Relaxed structures: Ti23PbAu8

A second Pb atom was put on Ti sites at different distances from the first, in Pb-doped Ti3Au. All runs used one cell of 32 atoms, in which the atoms and the lattice relaxed.

Ti23PbAu8 (I-4m2), relaxed in r2SCAN:
{"group": "I-4m2", "cell": {"a": 10.197, "c": 10.292}, "sites": [["Au", "8i", 0, 0.2419, 0.8814], ["Au", "8i", 0, 0.2488, 0.3744], ["Pb", "2d", 0, 0.5, 0.75], ["Ti", "2a", 0, 0, 0], ["Ti", "2b", 0, 0, 0.5], ["Ti", "2c", 0, 0.5, 0.25], ["Ti", "4e", 0, 0, 0.251], ["Ti", "4f", 0, 0.5, 0.0155], ["Ti", "16j", 0.1256, 0.2483, 0.6244], ["Ti", "16j", 0.1264, 0.2509, 0.1275]]}

Ti23PbAu8 (I-4m2), relaxed in PBEsol:
{"group": "I-4m2", "cell": {"a": 10.108, "c": 10.206}, "sites": [["Au", "8i", 0, 0.2421, 0.8809], ["Au", "8i", 0, 0.2487, 0.3745], ["Pb", "2d", 0, 0.5, 0.75], ["Ti", "2a", 0, 0, 0], ["Ti", "2b", 0, 0, 0.5], ["Ti", "2c", 0, 0.5, 0.25], ["Ti", "4e", 0, 0, 0.2509], ["Ti", "4f", 0, 0.5, 0.0153], ["Ti", "16j", 0.1257, 0.2482, 0.6242], ["Ti", "16j", 0.1259, 0.2511, 0.1275]]}

Ti11PbAu4 (Immm), close pair, relaxed in r2SCAN:
{"group": "Immm", "cell": {"a": 10.226, "b": 10.23, "c": 10.418}, "sites": [["Au", "4g", 0, 0.2645, 0], ["Au", "4h", 0, 0.2508, 0.5], ["Au", "8m", 0.2402, 0.5, 0.244], ["Pb", "4i", 0, 0, 0.1378], ["Ti", "4i", 0, 0, 0.3901], ["Ti", "4j", 0, 0.5, 0.1272], ["Ti", "4j", 0, 0.5, 0.378], ["Ti", "8n", 0.2461, 0.3732, 0.5], ["Ti", "8n", 0.2462, 0.1276, 0.5], ["Ti", "16o", 0.1269, 0.2499, 0.2523]]}

Ti11PbAu4 (Immm), close pair, relaxed in PBEsol:
{"group": "Immm", "cell": {"a": 10.136, "b": 10.142, "c": 10.331}, "sites": [["Au", "4e", 0.2363, 0.5, 0.5], ["Au", "4f", 0.2487, 0.5, 0], ["Au", "8l", 0, 0.2599, 0.2558], ["Pb", "4i", 0, 0, 0.138], ["Ti", "4i", 0, 0, 0.3906], ["Ti", "4j", 0, 0.5, 0.1227], ["Ti", "4j", 0, 0.5, 0.3734], ["Ti", "8n", 0.1266, 0.2542, 0], ["Ti", "8n", 0.127, 0.2464, 0.5], ["Ti", "16o", 0.2499, 0.1266, 0.2527]]}

Ti11PbAu4 (Cc), middle pair, relaxed in r2SCAN:
{"group": "Cc", "cell": {"a": 10.213, "b": 14.625, "c": 8.899, "beta": 124.99}, "sites": [["Au", "4a", 0.0027, 0.0077, 0.0034], ["Au", "4a", 0.2458, 0.2466, 0.0065], ["Au", "4a", 0.254, 0.2522, 0.4898], ["Au", "4a", 0.4976, 0.0015, 0.4986], ["Pb", "4a", 0.4384, 0.3135, 0.8776], ["Ti", "4a", 0.0006, 0.124, 0.7493], ["Ti", "4a", 0.0637, 0.188, 0.1236], ["Ti", "4a", 0.0678, 0.3227, 0.6367], ["Ti", "4a", 0.1874, 0.4369, 0.877], ["Ti", "4a", 0.1889, 0.0621, 0.3763], ["Ti", "4a", 0.248, 0.3763, 0.2463], ["Ti", "4a", 0.2506, 0.1232, 0.753], ["Ti", "4a", 0.3033, 0.4471, 0.6115], ["Ti", "4a", 0.3139, 0.0604, 0.1269], ["Ti", "4a", 0.44, 0.1869, 0.3768], ["Ti", "4a", 0.4972, 0.1223, 0.7466]]}

Ti11PbAu4 (Cc), middle pair, relaxed in PBEsol:
{"group": "Cc", "cell": {"a": 10.125, "b": 14.502, "c": 8.822, "beta": 125.01}, "sites": [["Au", "4a", 0.0104, 0.4968, 0.5064], ["Au", "4a", 0.2506, 0.2571, 0.5035], ["Au", "4a", 0.2509, 0.2517, 0.9982], ["Au", "4a", 0.4864, 0.4981, 0.4904], ["Pb", "4a", 0.1891, 0.0634, 0.3777], ["Ti", "4a", 0.0584, 0.1968, 0.1119], ["Ti", "4a", 0.063, 0.3106, 0.6271], ["Ti", "4a", 0.1867, 0.437, 0.8768], ["Ti", "4a", 0.2483, 0.3735, 0.2462], ["Ti", "4a", 0.2524, 0.127, 0.7533], ["Ti", "4a", 0.3098, 0.4376, 0.6236], ["Ti", "4a", 0.319, 0.0726, 0.1367], ["Ti", "4a", 0.4372, 0.312, 0.8761], ["Ti", "4a", 0.4394, 0.1869, 0.376], ["Ti", "4a", 0.499, 0.3721, 0.2469], ["Ti", "4a", 0.4995, 0.1259, 0.7493]]}

Ti11PbAu4 (I41/amd), far pair, relaxed in r2SCAN:
{"group": "I4_1/amd", "origin": 2, "cell": {"a": 10.226, "c": 10.415}, "sites": [["Au", "16h", 0, 0.0071, 0.2581], ["Pb", "4a", 0, 0.25, 0.875], ["Ti", "4b", 0, 0.25, 0.375], ["Ti", "8e", 0, 0.25, 0.1389], ["Ti", "16f", 0.1267, 0, 0], ["Ti", "16f", 0.1281, 0, 0.5]]}

Ti11PbAu4 (I41/amd), far pair, relaxed in PBEsol:
{"group": "I4_1/amd", "origin": 2, "cell": {"a": 10.132, "c": 10.338}, "sites": [["Au", "16h", 0, 0.0067, 0.2576], ["Pb", "4a", 0, 0.25, 0.875], ["Ti", "4b", 0, 0.25, 0.375], ["Ti", "8e", 0, 0.25, 0.1388], ["Ti", "16f", 0.1265, 0, 0], ["Ti", "16f", 0.1273, 0, 0.5]]}
